Computed properties of K2PbBr4 (C2/m)

K2PbBr4 was modelled from K2SnBr4 (C2/m) by replacing Sn by Pb.

How was it computed?
Structure relaxed by HSE06 in our DFT code. Also run on that structure: G0W0@PBEsol (VASP). Relaxed separately: r2SCAN (our DFT code).

Computing times, on virtual CPUs of a shared AMD EPYC server
Method | k-points | One run
HSE06 (our DFT code) | 6×6×3 | 73 s on 2 CPUs
r2SCAN (our DFT code) | 6×6×3 | 56 s on 1 CPU
TPSS (VASP) | 6×6×3 | not given
r2SCANh (VASP) | 4×4×2 | not given
G0W0@PBEsol (VASP) | 4×4×2 | not given
evGW0@r2SCAN (VASP) | 4×4×2 | not given
G0W0+BSE (VASP) | 6×6×3 | not given
One run is the wall time to compute the 7-atom cell from scratch, at fixed geometry with those k-points, plus any analysis of its bands, orbitals and charges, which differs between methods. The time of a method with +BSE in its name includes its semilocal bands and screening, but not the run whose gap it borrows.

The G0W0@PBEsol gap is rough, as its basis and k-mesh aren't fully converged. Spin-orbit coupling is left out of the properties listed below, though the crystal holds Pb. The formation energy's elemental references include the Br2 molecule.

Where are the atoms?
data_K2PbBr4
_symmetry_space_group_name_H-M 'C2/m'
_symmetry_Int_Tables_number 12
_cell_length_a 15.073
_cell_length_b 4.384
_cell_length_c 9.287
_cell_angle_alpha 90
_cell_angle_beta 121.75
_cell_angle_gamma 90
loop_
_atom_site_label
_atom_site_fract_x
_atom_site_fract_y
_atom_site_fract_z
K1 0.3596 0 0.3111
Br1 0.0492 0 0.3565
Br2 0.6631 0 0.0805
Pb1 0 0 0

What is known of its stability?
At 0 K, HSE06 finds no imaginary vibration at the zone centre, though the machine-learned potential PET-MAD-S 1.6 finds a vibration that is very soft or unstable.

What does the calculation predict?
Method | Band gap (eV) | Formation energy (eV/atom) | Volume per atom (Å³) | Harmonic-mean electron mass (m_e)
HSE06 | 3.75 | −1.545 | 37.27 | n/a
G0W0@PBEsol | 4.40 | n/a | n/a | n/a
r2SCAN | 3.37 | −1.688 | 36.17 | 0.642

In HSE06 the gap is indirect. The self-consistent evGW0@r2SCAN in the program VASP gives a band gap of 4.82 eV. LDA in the program GPAW disagrees on the volume per atom, giving 32.42 Å³. Excitons were added by the Bethe-Salpeter equation (G0W0+BSE, in VASP), on r2SCAN bands moved rigidly to the gap of G0W0@PBEsol. In tests, such excitons' binding energies lay 10 to 90% above those of published calculations. The ions are held still. In a polar crystal their screening weakens the real binding, at times severalfold if it is well under 1 eV. The equation's k-mesh and limited bands can put its refractive index 5% off, or 10% near the absorption edge. Too narrow a borrowed gap puts the excitons too low by as much, and an index too high. In G0W0+BSE, the lowest direct exciton's binding energy is 0.73 eV, the lowest bright exciton's energy is 3.77 eV and the mean refractive index at 589 nm is 1.99. The binding energy counts from the smallest direct gap, and that exciton is bright. The cohesive energies that follow leave out zero-point motion and spin-orbit coupling. Auxiliary-field quantum Monte Carlo (AFQMC, in our DFT code with VASP) gives a cohesive energy of 3.11 ± 0.10 eV/atom at the HSE06 geometry, while PBEsol gives 3.03, r2SCAN gives 2.98, Hartree-Fock gives 2.12 and the RPA on Hartree-Fock's orbitals gives 2.87.